Relaxed structures: TiVB2

In TiVB2, every V atom was replaced by Fe, Co or Zr. Each began in the structure of TiVB2, and the atoms and the lattice relaxed within its symmetry.

TiVB2 (P21/c), relaxed in r2SCAN (VASP):
{"group": "P2_1/c", "cell": {"a": 5.975, "b": 4.447, "c": 5.893, "beta": 90.0}, "sites": [["B", "4e", 0.1213, 0.6024, 0.0311], ["B", "4e", 0.3705, 0.1024, 0.4695], ["Ti", "4e", 0.3718, 0.6205, 0.3262], ["V", "4e", 0.123, 0.1221, 0.1758]]}

TiVB2 (P21/c), relaxed in PBEsol (GPAW):
{"group": "P2_1/c", "cell": {"a": 5.953, "b": 4.422, "c": 5.86, "beta": 90.0}, "sites": [["B", "4e", 0.1216, 0.6034, 0.0311], ["B", "4e", 0.3708, 0.1027, 0.4695], ["Ti", "4e", 0.3721, 0.6201, 0.3262], ["V", "4e", 0.1232, 0.1218, 0.176]]}

TiFeB2 (P21/c), spin-polarized, relaxed in PBEsol (GPAW):
{"group": "P2_1/c", "cell": {"a": 5.854, "b": 4.293, "c": 5.736, "beta": 90.3}, "sites": [["B", "4e", 0.1318, 0.6053, 0.9675], ["B", "4e", 0.383, 0.1076, 0.5331], ["Fe", "4e", 0.3771, 0.625, 0.6798], ["Ti", "4e", 0.1368, 0.1139, 0.8285]]}

TiCoB2 (P21/c), relaxed in PBEsol (GPAW):
{"group": "P2_1/c", "cell": {"a": 5.786, "b": 4.273, "c": 5.787, "beta": 90.37}, "sites": [["B", "4e", 0.1152, 0.1117, 0.466], ["B", "4e", 0.3661, 0.6051, 0.0316], ["Co", "4e", 0.1207, 0.6275, 0.3174], ["Ti", "4e", 0.3611, 0.1134, 0.1721]]}

ZrTiB2 (P21/c), relaxed in r2SCAN (VASP):
{"group": "P2_1/c", "cell": {"a": 6.326, "b": 4.82, "c": 6.39, "beta": 90.15}, "sites": [["B", "4e", 0.1324, 0.1009, 0.47], ["B", "4e", 0.3796, 0.5859, 0.0276], ["Ti", "4e", 0.3807, 0.1286, 0.1803], ["Zr", "4e", 0.1309, 0.6228, 0.3245]]}

ZrTiB2 (P21/c), relaxed in PBEsol (GPAW):
{"group": "P2_1/c", "cell": {"a": 6.283, "b": 4.77, "c": 6.327, "beta": 90.08}, "sites": [["B", "4e", 0.1319, 0.0998, 0.4703], ["B", "4e", 0.3795, 0.5877, 0.0279], ["Ti", "4e", 0.3813, 0.1274, 0.1796], ["Zr", "4e", 0.1308, 0.6218, 0.325]]}

ZrTiB2 (P21/c), held on the lattice of TiVB2, relaxed in r2SCAN (VASP):
{"group": "P2_1/c", "cell": {"a": 5.976, "b": 4.447, "c": 5.892, "beta": 90.0}, "sites": [["B", "4e", 0.135, 0.5989, 0.0308], ["B", "4e", 0.3812, 0.0959, 0.4685], ["Ti", "4e", 0.3822, 0.6202, 0.3235], ["Zr", "4e", 0.1288, 0.114, 0.1702]]}

ZrTiB2 (P21/c), held on the lattice of TiVB2, relaxed in PBEsol (GPAW):
{"group": "P2_1/c", "cell": {"a": 5.953, "b": 4.422, "c": 5.86, "beta": 90.0}, "sites": [["B", "4e", 0.1343, 0.5983, 0.0306], ["B", "4e", 0.3811, 0.0962, 0.4684], ["Ti", "4e", 0.3819, 0.6192, 0.324], ["Zr", "4e", 0.1288, 0.1131, 0.1696]]}
